Computed properties of Sn4Ge2Se3Te3 (P2/m)

The starting structure is that of Sn2GeTe3 (P-3m1), with half of the Te replaced by Se in one ordered arrangement.

The geometry is from r2SCAN (VASP, 500 eV cutoff) under symmetry constraints. Values from PBEsol (GPAW) and the machine-learned potential PET-MAD-S 1.6 follow a separate relaxation.

Computing times, on virtual CPUs of a shared Intel Xeon server
Method | k-points | One run
r2SCAN (VASP) | 4×7×3 | not given
r2SCAN (GPAW) | 4×7×3 | 13 min on 8 CPUs
PBEsol (GPAW) | 4×7×3 | 2.7 min on 4 CPUs
SCAN (VASP) | 4×7×3 | not given
PET-MAD-S 1.6 | n/a | under 1 s on 1 CPU
One run is the wall time to compute the 12-atom cell from scratch, at fixed geometry with those k-points, plus any analysis of its bands, orbitals and charges, which differs between methods.

A machine-learned potential finds that this structure, once disturbed, distorts and gains at least 23 meV per atom.

Property | Method and value
Formation energy (eV/atom) | r2SCAN gives −0.203, PBEsol gives −0.257, PET-MAD-S 1.6 gives −0.215
Volume per atom (Å³) | r2SCAN gives 28.03, PBEsol gives 26.92, PET-MAD-S 1.6 gives 28.21
Bulk modulus (GPa) | PET-MAD-S 1.6 gives 46
Shear modulus (GPa) | PET-MAD-S 1.6 gives 27
Debye temperature from elasticity (K) | PET-MAD-S 1.6 gives 228
Highest TO phonon at Γ (cm⁻¹) | PET-MAD-S 1.6 gives 157

It has no band gap in r2SCAN.

The polar vibrations of monochalcogenides of Ge, Sn or Pb are sensitive to the pseudopotential, the basis and, with a narrow gap or none, the k-mesh. Under one functional, two programs can differ on them by tens of cm⁻¹, and even on whether the cell is stable, so a difference between methods needn't come from the functional. At 0 K, local-orbital LDA in the program CP2K finds it unstable, with imaginary vibration at the zone centre (down to 82i cm⁻¹).

The crystal is monoclinic (P2/m). Its primitive cell in POSCAR format:
Sn4Ge2Se3Te3
1.0
7.4281 0 -0.0029
0 4.2907 0
-0.0041 0 10.5549
Ge Se Sn Te
2 3 4 3
Direct
0 0 0.5
0.5 0.5 0.5
0.1659 0.5 0.3463
0.8341 0.5 0.6537
0.5 0.5 0
0.1667 0.5 0.8254
0.3341 0 0.174
0.6659 0 0.826
0.8333 0.5 0.1746
0.3328 0 0.6507
0 0 0
0.6672 0 0.3493